Relaxed structures: SnGe5Si8

One point defect at a time was put into SnGe5Si8: Si vacancy (site 5 of 8); Si vacancy (site 7 of 8); Sn-on-Ge antisite (next to 1 Ge, 1 Si and 2 Sn). The perfect cell has 28 atoms. Its lattice was held, and the atoms relaxed.

SnGe5Si8 (Cm), relaxed in r2SCAN:
{"group": "Cm", "cell": {"a": 17.257, "b": 3.955, "c": 9.685, "beta": 111.99}, "sites": [["Ge", "2a", 0.0607, 0.5, 0.967], ["Ge", "2a", 0.0742, 0.5, 0.2257], ["Ge", "2a", 0.1431, 0, 0.657], ["Ge", "2a", 0.4289, 0, 0.5432], ["Ge", "2a", 0.4986, 0.5, 0.2549], ["Si", "2a", 0.2163, 0.5, 0.6315], ["Si", "2a", 0.22, 0.5, 0.39], ["Si", "2a", 0.2886, 0, 0.3566], ["Si", "2a", 0.2955, 0, 0.1175], ["Si", "2a", 0.3526, 0.5, 0.82], ["Si", "2a", 0.3584, 0.5, 0.0707], ["Si", "2a", 0.4212, 0, 0.7876], ["Si", "2a", 0.4976, 0.5, 0.5013], ["Sn", "2a", 0.1443, 0, 0.927]]}

SnGe5Si8 (Cm), relaxed in PBEsol:
{"group": "Cm", "cell": {"a": 17.221, "b": 3.95, "c": 9.667, "beta": 111.98}, "sites": [["Ge", "2a", 0.0607, 0.5, 0.9672], ["Ge", "2a", 0.0745, 0.5, 0.2267], ["Ge", "2a", 0.1431, 0, 0.6561], ["Ge", "2a", 0.4289, 0, 0.5439], ["Ge", "2a", 0.4984, 0.5, 0.2549], ["Si", "2a", 0.2164, 0.5, 0.6311], ["Si", "2a", 0.2204, 0.5, 0.3899], ["Si", "2a", 0.2888, 0, 0.3565], ["Si", "2a", 0.2956, 0, 0.1174], ["Si", "2a", 0.3523, 0.5, 0.82], ["Si", "2a", 0.3583, 0.5, 0.0702], ["Si", "2a", 0.4208, 0, 0.788], ["Si", "2a", 0.4973, 0.5, 0.5015], ["Sn", "2a", 0.1444, 0, 0.9265]]}

A neutral Si vacancy (site 5 of 8) in SnGe5Si8 (Cm), 28-atom cell, relaxed in r2SCAN:
27
Lattice="0 -7.9092 0 8.6284 -1.9773 0.0029 -3.63 3.9546 8.9788" pbc="T T T"
Si 5.884 -5.882 0.666
Si 6.015 -2.001 0.691
Si 4.742 -7.934 1.11
Si 4.581 -3.867 1.076
Ge 0.729 -2.108 1.864
Ge 0.495 -5.95 2.057
Ge -0.762 -0.134 2.244
Ge -0.901 -3.934 2.295
Si 3.742 -3.944 3.3
Si 3.729 -0.021 3.253
Si 2.431 -5.938 3.556
Si 2.401 -1.982 3.627
Si -1.749 -3.973 4.546
Si -1.711 -0.054 4.498
Ge 5.56 -0.048 4.837
Ge 5.529 -3.976 4.94
Si 1.555 -5.97 5.76
Si 1.437 -1.92 5.829
Ge 0.186 -3.983 5.993
Ge 0.058 0.077 6.12
Si 4.483 -3.985 7.148
Ge 4.731 -0.123 7.181
Si 3.281 -6.012 7.447
Si 3.188 -2.005 7.442
Sn -0.877 -4.133 8.408
Sn -1.28 0.641 8.539
Ge -2.347 -1.911 8.727

A neutral Si vacancy (site 5 of 8) in SnGe5Si8 (Cm), 28-atom cell, relaxed in PBEsol:
27
Lattice="0 -7.8999 0 8.6107 -1.975 0.0032 -3.6223 3.95 8.963" pbc="T T T"
Si 5.874 -5.914 0.655
Si 5.981 -1.98 0.691
Si 4.662 -7.938 1.091
Si 4.635 -3.901 1.094
Ge 0.747 -2.002 1.739
Ge 0.496 -5.917 2.062
Ge -0.863 -3.878 2.251
Ge -0.792 -0.084 2.259
Si 3.738 -3.934 3.288
Si 3.719 -0.016 3.269
Si 2.428 -5.918 3.555
Si 2.384 -1.98 3.582
Si -1.72 -3.925 4.523
Si -1.728 -0.03 4.505
Ge 5.508 -3.952 4.944
Ge 5.562 -0.001 4.851
Si 1.534 -5.943 5.748
Si 1.455 -1.949 5.809
Ge 0.145 -3.985 6.065
Ge 0.101 0.048 6.059
Si 4.46 -3.949 7.147
Ge 4.764 -0.008 7.235
Si 3.239 -5.959 7.434
Si 3.221 -1.94 7.432
Sn -1.084 -4.335 8.464
Sn -1.105 0.39 8.473
Ge -2.34 -1.976 8.715

A neutral Si vacancy (site 7 of 8) in SnGe5Si8 (Cm), 28-atom cell, relaxed in r2SCAN:
27
Lattice="0 -7.9092 0 8.6284 -1.9773 0.0029 -3.63 3.9546 8.9788" pbc="T T T"
Ge 6.027 -5.926 0.696
Si 6.012 -1.977 0.701
Si 4.75 -7.924 1.139
Si 4.752 -3.93 1.151
Ge 0.335 -5.764 2.212
Ge 0.337 -2.15 2.198
Ge -0.864 0.001 2.356
Si 3.747 -3.951 3.285
Si 3.724 0.001 3.269
Si 2.407 -5.916 3.547
Si 2.409 -1.987 3.543
Si -1.626 -3.962 4.282
Si -1.802 -0.002 4.552
Ge 5.575 -4.013 4.88
Ge 5.564 0.052 4.869
Si 1.521 -5.927 5.744
Si 1.51 -1.986 5.733
Ge 0.133 -3.958 5.94
Ge 0.159 -0.001 5.956
Si 4.535 -3.98 7.107
Si 4.542 0.021 7.104
Si 3.201 -5.934 7.424
Si 3.243 -1.978 7.371
Sn -0.862 -3.936 8.426
Sn -0.801 -0.016 8.384
Ge -2.471 -1.936 8.866
Ge -2.451 1.942 8.863

A neutral Si vacancy (site 7 of 8) in SnGe5Si8 (Cm), 28-atom cell, relaxed in PBEsol:
27
Lattice="0 -7.8999 0 8.6107 -1.975 0.0032 -3.6223 3.95 8.963" pbc="T T T"
Si 5.998 -1.973 0.705
Ge 6.128 -5.916 0.777
Si 4.756 -7.897 1.13
Si 4.766 -3.939 1.153
Ge 0.258 -5.661 2.267
Ge 0.26 -2.248 2.254
Ge -0.836 0.002 2.343
Si 3.691 0.001 3.242
Si 3.742 -3.947 3.279
Si 2.387 -5.897 3.532
Si 2.389 -1.997 3.536
Si -1.55 -3.96 4.109
Si -1.816 -0.001 4.527
Ge 5.556 0.082 4.826
Ge 5.589 -4.038 4.853
Si 1.521 -5.914 5.736
Si 1.508 -1.992 5.734
Ge 0.102 -3.957 5.915
Ge 0.15 0.001 5.931
Si 4.535 -3.978 7.081
Si 4.547 0.025 7.078
Si 3.196 -5.927 7.418
Si 3.246 -1.975 7.369
Sn -0.869 -3.925 8.419
Sn -0.783 -0.022 8.374
Ge -2.502 -1.918 8.892
Ge -2.471 1.925 8.892

A neutral Sn-on-Ge antisite (next to 1 Ge, 1 Si and 2 Sn) in SnGe5Si8 (Cm), 28-atom cell, relaxed in r2SCAN:
28
Lattice="0 -7.9092 0 8.6284 -1.9773 0.0029 -3.63 3.9546 8.9788" pbc="T T T"
Si 5.935 -1.978 0.637
Si 5.972 -5.931 0.659
Si 4.706 -7.894 1.055
Si 4.707 -3.969 1.067
Ge 0.478 -5.935 2.025
Ge 0.422 -1.973 2.174
Ge 7.685 -5.952 2.329
Ge 7.664 -1.957 2.318
Si 3.688 -3.957 3.195
Si 3.686 0.002 3.178
Si 2.388 -5.933 3.501
Si 2.404 -1.976 3.521
Si 6.734 -5.944 4.514
Si 6.75 -1.966 4.52
Ge 5.422 -3.952 4.874
Ge 5.396 -0.003 4.866
Si 1.42 -5.918 5.658
Si 1.447 -1.992 5.661
Ge 0.073 -3.943 5.858
Ge 0.1 -0.012 5.873
Si 4.288 0 6.992
Si 4.414 -3.955 7.071
Si 3.073 -5.911 7.351
Si 3.079 -1.998 7.367
Sn -0.791 -3.883 8.297
Sn -0.79 -0.072 8.305
Ge -2.451 -1.978 8.676
Sn -2.481 1.978 8.697

A neutral Sn-on-Ge antisite (next to 1 Ge, 1 Si and 2 Sn) in SnGe5Si8 (Cm), 28-atom cell, relaxed in PBEsol:
28
Lattice="0 -7.8999 0 8.6107 -1.975 0.0032 -3.6223 3.95 8.963" pbc="T T T"
Si 5.923 -1.974 0.632
Si 5.963 -5.922 0.654
Si 4.706 -7.883 1.058
Si 4.706 -3.964 1.069
Ge 0.484 -5.929 2.039
Ge 0.427 -1.969 2.189
Ge 7.666 -5.946 2.328
Ge 7.641 -1.952 2.315
Si 3.683 -3.952 3.188
Si 3.683 0.003 3.172
Si 2.4 -5.926 3.498
Si 2.419 -1.972 3.515
Si 6.706 -5.937 4.506
Si 6.725 -1.962 4.514
Ge 5.406 -3.946 4.87
Ge 5.38 -0.003 4.865
Si 1.422 -5.91 5.643
Si 1.45 -1.989 5.644
Ge 0.073 -3.937 5.827
Ge 0.103 -0.012 5.844
Si 4.264 0.001 6.98
Si 4.39 -3.95 7.056
Si 3.058 -5.901 7.34
Si 3.065 -1.997 7.356
Sn -0.769 -3.878 8.272
Sn -0.769 -0.082 8.282
Ge -2.467 -1.982 8.668
Sn -2.489 1.971 8.689
